Trigonal ScPd2Ga2 from first principles

ScPd2Ga2 was modelled from ScPd2In2 (P-3m1) by replacing In by Ga.

The geometry is from r2SCAN (our DFT code, 500 eV cutoff) under symmetry constraints. Values from the hybrid HSE06 (our DFT code) follow a separate relaxation.

Computing times, on virtual CPUs of a shared AMD EPYC server
Method | k-points | One run
r2SCAN (our DFT code) | 9×9×7 | 31 s on 1 CPU
SCAN+rVV10 (VASP) | 9×9×7 | not given
revTPSS (VASP) | 9×9×7 | not given
HSE06 (our DFT code) | 7×7×6 | 60 s on 2 CPUs
One run is the wall time to compute the 5-atom cell from scratch, at fixed geometry with those k-points, plus any analysis of its bands, orbitals and charges, which differs between methods.

The plasma energy is the unscreened one, from the bands' slopes on the Fermi surface, which was sampled on a fine grid of its own, and not on the k-mesh. It is not the plasmon's energy, which is shifted by transitions between bands. Among metals that have been measured, Drude fits to optical data mostly come within 10% of such values for simple and noble metals. They are up to about 40% lower for transition metals and their compounds, and lower still for strongly correlated ones. The mean over directions is a root mean square, and can be far from the value in any one direction: here the values in the basal plane and along c differ by a factor of up to 1.5. The resistivity is only the part that phonons cause in a perfect, ordered crystal, by the Boltzmann equation with harmonic phonons and no thermal expansion. In tests, half of 74 compounds measured 1.1 to 2 times r2SCAN's value, or 1.2 to 2.1 times PBEsol's, in part from their defects. A quarter measured more, carbides often several times as much, and a few about a third less than was computed. The mean over directions is the inverse of the mean conductivity, and is near a polycrystal's value. HSE06 tends to make a metal's bands too wide and its moments too large, so a GGA is often nearer to measurement.

The crystal is trigonal (P-3m1). Its primitive cell in extended XYZ format, in Å:
5
Lattice="4.4728 0 0 -2.2364 3.8736 0 0 0 5.0627" pbc="T T T"
Sc 0 0 0
Pd 0 2.582 0.805
Pd 2.236 1.291 4.257
Ga 0 2.582 3.273
Ga 2.236 1.291 1.789

Property | Method and value
Formation energy (eV/atom) | r2SCAN gives −0.738, HSE06 gives −0.868
Volume per atom (Å³) | r2SCAN gives 17.54, HSE06 gives 17.65
Resistivity from phonons at 300 K (mean over directions), in μΩ cm | r2SCAN gives 13.8
Drude plasma energy (mean over directions), in eV | r2SCAN gives 5.01

It has no band gap in r2SCAN. It has none in HSE06 either.

At 0 K, r2SCAN finds no imaginary vibration in a supercell of 90 atoms.